Crystal record: La2Ir3RhGe4 (P-4m2)

The starting structure is a calculated one from the Alexandria database (agm004512232).

Method
We optimised the atoms and lattice with plane-wave r2SCAN in VASP, keeping the symmetry. For comparison we relaxed it with PBEsol (VASP), the machine-learned potential PET-OMat-S and LDA (Quantum ESPRESSO).

Computing times, on virtual CPUs of a shared Intel Xeon server
Method | k-points | One run
r2SCAN (VASP) | 8×8×3 | not given
PBEsol (VASP) | 8×8×3 | not given
LDA (Quantum ESPRESSO) | 8×8×3 | 2.8 min on 8 CPUs
r2SCAN+rVV10 (VASP) | 8×8×3 | not given
MGGAC (VASP) | 8×8×3 | not given
PET-OMat-S | n/a | under 1 s on 1 CPU
PBEsol+DMFT (w2dynamics) | 8×8×4 | not given
One run is the wall time to compute the 10-atom cell from scratch, at fixed geometry with those k-points, plus any analysis of its bands, orbitals and charges, which differs between methods. DMFT's k-points and times are for primitive cells, which can have fewer atoms, and one run covers its bands and all the iterations of its loop.

Optical values are for the mean permittivity over polarisations, from direct transitions, broadened by 0.1 eV or more, and lack excitons, local fields and phonons. They have a k-mesh of their own (12×12×4), which can leave them a few per cent off. Free electrons have Gaussian fillings of 0.2 eV here, and an assumed damping of 0.1 eV. In tests on known metals, the reflectance of orange or red light was typically 5 points off, but up to 30 in coloured ones such as copper and gold. In tests on known crystals, the index and extinction at 193 nm were typically 0.1 off, and at times 0.6. The density of states is a broadened average over interpolated bands, and can be 20% or more from the value at the Fermi level itself. A review of the runs doubts the density of states, as the k-mesh, or the interpolation on it, may be too coarse.

Structure
The crystal is tetragonal (P-4m2). Its primitive cell in fractional coordinates:
a, b, c = 4.297, 4.297, 10.134 Å; α, β, γ = 90°, 90°, 90°
Ge 0.5 0.5 0.5
Ge 0 0 0.5
Ge 0 0.5 0.8717
Ge 0.5 0 0.1283
Rh 0 0 0
La 0 0.5 0.2561
La 0.5 0 0.7439
Ir 0.5 0.5 0
Ir 0 0.5 0.6276
Ir 0.5 0 0.3724

Stability
At 0 K, PET-OMat-S finds no imaginary vibration in a supercell of 40 atoms.

Properties
Property | r2SCAN | PBEsol | PET-OMat-S | LDA
Formation energy (eV/atom) | −0.920 | −0.846 | −0.827 | −0.844
Volume per atom (Å³) | 18.71 | 18.35 | 19.03 | 17.96
Reflectance at 589 nm (%) | 50.0 | 48.9 | n/a | n/a
Refractive index at 589 nm | 2.58 | 2.73 | n/a | n/a
Extinction coefficient at 193 nm | 1.98 | 2.04 | n/a | n/a
Bulk modulus (GPa) | n/a | n/a | 140 | n/a
Density of states at E_F (states/eV per atom) | 0.53 | 0.57 | n/a | 0.57

It has no band gap in r2SCAN. Dynamical mean-field theory (PBEsol+DMFT in w2dynamics; U = 4.5 eV and J = 0.67 eV on Rh d; no 4f states) describes the paramagnet at 600 K. Such results depend on U and J. The paramagnet is a Fermi liquid. It has a mass enhancement of 1.0 and no large unscreened d moment.